Crystal record: Zr4WMn5 (P4/mmm)

Zr4WMn5 was derived from Ti4WMn5 (P4/mmm) by replacing Ti by Zr.

PBEsol: plane-wave DFT, gave the structure
PET-OMat-S: machine-learned potential, relaxed for itself

Computing times, on virtual CPUs of a shared AMD EPYC server
Method | k-points | One run
PBEsol | 10×10×2 | 78 s on 1 CPU
PET-OMat-S | n/a | under 1 s on 1 CPU
PBEsol+DMFT (w2dynamics) | 12×12×2 | not given
One run is the wall time to compute the 10-atom cell from scratch, at fixed geometry with those k-points, plus any analysis of its bands, orbitals and charges, which differs between methods. DMFT's k-points and times are for primitive cells, which can have fewer atoms, and one run covers its bands and all the iterations of its loop.

The formation energy's elemental references include antiferromagnetic fcc Mn. The density of states is a broadened average over interpolated bands, and can be 20% or more from the value at the Fermi level itself. Bulk Zr4WMn5 was computed with parallel spins. At its relaxed geometry under PBEsol, one antiparallel start ends within 15 meV per magnetic atom, so the true order is left open.

The crystal is tetragonal (P4/mmm). Its primitive cell in extended XYZ format, in Å:
10
Lattice="3.0892 0 0 0 3.0892 0 0 0 15.6967" pbc="T T T"
Zr 0 0 3.078
Zr 0 0 12.619
Zr 0 0 6.243
Zr 0 0 9.454
Mn 1.545 1.545 7.848
Mn 1.545 1.545 1.401
Mn 1.545 1.545 14.296
Mn 1.545 1.545 4.646
Mn 1.545 1.545 11.051
W 0 0 0

At 0 K, PBEsol finds no imaginary vibration at the zone centre.

Property | PBEsol | PET-OMat-S
Formation energy (eV/atom) | −0.048 | −0.068
Spin moment per atom (μB) | 0.15 | n/a
Volume per atom (Å³) | 14.98 | 15.53
Bulk modulus (GPa) | 183 | 150
Density of states at E_F (states/eV per atom) | 0.90 | n/a
Shear modulus (GPa) | 64 | 58
Debye temperature from elasticity (K) | 360 | 344
Highest phonon at Γ (cm⁻¹) | 288 | 269

It has no band gap in PBEsol, and the states at the Fermi level are mainly Mn d. r2SCAN in a DFT program has no result, as it relaxes the crystal to another structure. The hybrid HSE06 in a DFT program has no result, as its electronic state failed the program's own checks. Dynamical mean-field theory (PBEsol+DMFT in w2dynamics; U = 6 eV and J = 0.76 eV on Mn d) describes the paramagnet at 600 K. Such results depend on U and J. The paramagnet is a Fermi liquid. It has a mass enhancement of 1.5 and unscreened d moments of up to 0.8 μB.